Relaxed structures: Ge2SSe3

In Ge2SSe3, one Ge atom in 12 (next to 2 S and 2 Se) was replaced by B, V or Ga. All runs used one cell of 36 atoms, in which the atoms and the lattice relaxed.

Ge2SSe3 (C2), relaxed in PBEsol (GPAW):
{"group": "C2", "cell": {"a": 8.118, "b": 9.465, "c": 8.117, "beta": 91.05}, "sites": [["Ge", "2a", 0, 0.0034, 0], ["Ge", "2b", 0, 0.4988, 0.5], ["Ge", "4c", 0.2446, 0.2488, 0.2437], ["S", "4c", 0.2376, 0.1256, 0.0068], ["Se", "4c", 0.0021, 0.8745, 0.7495], ["Se", "4c", 0.0075, 0.3756, 0.7551], ["Se", "4c", 0.2467, 0.1244, 0.4978]]}

B substituting for Ge (next to 2 S and 2 Se) in Ge2SSe3 (C2), 1 in 12, spin-polarized, relaxed in PBEsol (GPAW):
{"group": "C2", "cell": {"a": 17.919, "b": 9.49, "c": 11.164, "beta": 108.05}, "sites": [["B", "2a", 0, 0.016, 0], ["Ge", "2b", 0, 0.0004, 0.5], ["Ge", "4c", 0.0004, 0.2395, 0.7688], ["Ge", "4c", 0.1602, 0.7595, 0.0874], ["Ge", "4c", 0.1645, 0.5004, 0.8331], ["Ge", "4c", 0.1656, 0.5012, 0.3317], ["Ge", "4c", 0.1666, 0.7482, 0.579], ["S", "4c", 0.0707, 0.1094, 0.1392], ["S", "4c", 0.0854, 0.6279, 0.1739], ["S", "4c", 0.2446, 0.6229, 0.4948], ["Se", "4c", 0.0667, 0.8862, 0.9222], ["Se", "4c", 0.078, 0.6218, 0.6592], ["Se", "4c", 0.0795, 0.3647, 0.4098], ["Se", "4c", 0.084, 0.8785, 0.4076], ["Se", "4c", 0.0865, 0.1198, 0.6765], ["Se", "4c", 0.0869, 0.3732, 0.9338], ["Se", "4c", 0.2475, 0.6371, 0.9997], ["Se", "4c", 0.2493, 0.371, 0.2449], ["Se", "4c", 0.25, 0.8805, 0.2585]]}

V substituting for Ge (next to 2 S and 2 Se) in Ge2SSe3 (C2), 1 in 12, spin-polarized, relaxed in PBEsol (GPAW):
{"group": "C2", "cell": {"a": 18.072, "b": 9.599, "c": 11.275, "beta": 108.08}, "sites": [["Ge", "2b", 0, 0.998, 0.5], ["Ge", "4c", 0.0004, 0.2497, 0.248], ["Ge", "4c", 0.1666, 0.5031, 0.3343], ["Ge", "4c", 0.1669, 0.5001, 0.8325], ["Ge", "4c", 0.1671, 0.7491, 0.5769], ["Ge", "4c", 0.1685, 0.7471, 0.0897], ["S", "4c", 0.0746, 0.1233, 0.1586], ["S", "4c", 0.09, 0.6245, 0.1722], ["S", "4c", 0.2449, 0.6255, 0.4947], ["Se", "4c", 0.0819, 0.626, 0.6633], ["Se", "4c", 0.082, 0.378, 0.4198], ["Se", "4c", 0.0821, 0.8757, 0.9214], ["Se", "4c", 0.0822, 0.875, 0.4075], ["Se", "4c", 0.0837, 0.3767, 0.922], ["Se", "4c", 0.0854, 0.1233, 0.6692], ["Se", "4c", 0.2466, 0.1214, 0.9965], ["Se", "4c", 0.2491, 0.3757, 0.7408], ["Se", "4c", 0.2494, 0.874, 0.7495], ["V", "2a", 0, 0.0055, 0]]}

Ga substituting for Ge (next to 2 S and 2 Se) in Ge2SSe3 (C2), 1 in 12, spin-polarized, relaxed in PBEsol (GPAW):
{"group": "C2", "cell": {"a": 17.892, "b": 9.655, "c": 11.161, "beta": 107.98}, "sites": [["Ga", "2a", 0, 0.006, 0], ["Ge", "2b", 0, 0.999, 0.5], ["Ge", "4c", 0.0027, 0.2481, 0.2447], ["Ge", "4c", 0.1665, 0.5049, 0.334], ["Ge", "4c", 0.1668, 0.7492, 0.5776], ["Ge", "4c", 0.1669, 0.4966, 0.8339], ["Ge", "4c", 0.1671, 0.748, 0.0867], ["S", "4c", 0.0817, 0.1274, 0.1667], ["S", "4c", 0.0883, 0.626, 0.1711], ["S", "4c", 0.2461, 0.6262, 0.4957], ["Se", "4c", 0.0806, 0.3804, 0.4196], ["Se", "4c", 0.0809, 0.6241, 0.6639], ["Se", "4c", 0.0823, 0.8746, 0.4058], ["Se", "4c", 0.0836, 0.3736, 0.9262], ["Se", "4c", 0.0854, 0.1252, 0.6705], ["Se", "4c", 0.0868, 0.8736, 0.914], ["Se", "4c", 0.2453, 0.1198, 0.9957], ["Se", "4c", 0.2478, 0.8781, 0.751], ["Se", "4c", 0.2484, 0.3716, 0.7396]]}
